Relaxed structures: OsRuAl4

Films of OsRuAl4 with (110) faces were cut to different thicknesses. Each has the bulk's composition, and bare surfaces. Indices refer to the conventional cell of the ordered crystal (C2/m). On the tetragonal axes of the simpler crystal in which Ru and Os aren't told apart, (110) is of the type {101}. The in-plane lattice was held at the bulk's, and all atoms relaxed.

The (110) surface of OsRuAl4 (C2/m), 5.9 Å film, relaxed in PBEsol (GPAW):
12
Lattice="6.284 0 0 -1.5699 4.4673 0 0 0 17.9432" pbc="T T F"
Al 0.008 3.727 6.557
Al 3.131 3.88 6.567
Os 0.041 1.056 7.502
Ru 3.101 1.052 7.523
Al 1.571 2.878 8.55
Al 4.715 2.879 8.49
Al 4.713 0.441 9.394
Al 1.569 0.44 9.453
Os -0.041 2.263 10.441
Ru 3.183 2.267 10.42
Al 1.583 3.906 11.376
Al 4.706 4.059 11.386

The (110) surface of OsRuAl4 (C2/m), 8.8 Å film, relaxed in PBEsol (GPAW):
18
Lattice="6.284 0 0 -1.5699 4.4673 0 0 0 20.8836" pbc="T T F"
Al 3.143 3.845 6.538
Al -0.011 3.752 6.559
Os 0.005 1.057 7.521
Ru 3.125 1.053 7.524
Al 1.581 2.853 8.471
Al 4.694 2.859 8.468
Al 1.573 0.381 9.412
Al 4.705 0.403 9.403
Os 0 2.213 10.442
Ru 3.142 2.213 10.442
Al 1.579 4.022 11.481
Al 4.711 4.044 11.472
Al 1.59 1.566 12.415
Al 4.703 1.572 12.413
Os -0.005 3.368 13.362
Ru 3.159 3.372 13.359
Al 3.141 0.58 14.345
Al 0.011 0.673 14.324

The (110) surface of OsRuAl4 (C2/m), 11.8 Å film, relaxed in PBEsol (GPAW):
24
Lattice="6.284 0 0 -1.5699 4.4673 0 0 0 23.8239" pbc="T T F"
Al 3.142 3.855 6.546
Al -0.005 3.748 6.556
Os 0.015 1.068 7.52
Ru 3.122 1.065 7.531
Al 1.58 2.863 8.476
Al 4.699 2.863 8.465
Al 1.573 0.387 9.41
Al 4.709 0.409 9.392
Os -0.001 2.209 10.455
Ru 3.143 2.211 10.452
Al 1.583 4.013 11.432
Al 4.703 4.03 11.432
Al 1.581 1.501 12.392
Al 4.701 1.519 12.392
Os 0.001 3.323 13.369
Ru 3.141 3.32 13.371
Al -0.003 0.677 14.414
Al 3.144 0.655 14.431
Al 4.704 2.668 15.348
Al 1.585 2.668 15.359
Os -0.015 4.463 16.303
Ru 3.162 4.466 16.293
Al 3.142 1.676 17.278
Al 0.005 1.783 17.268
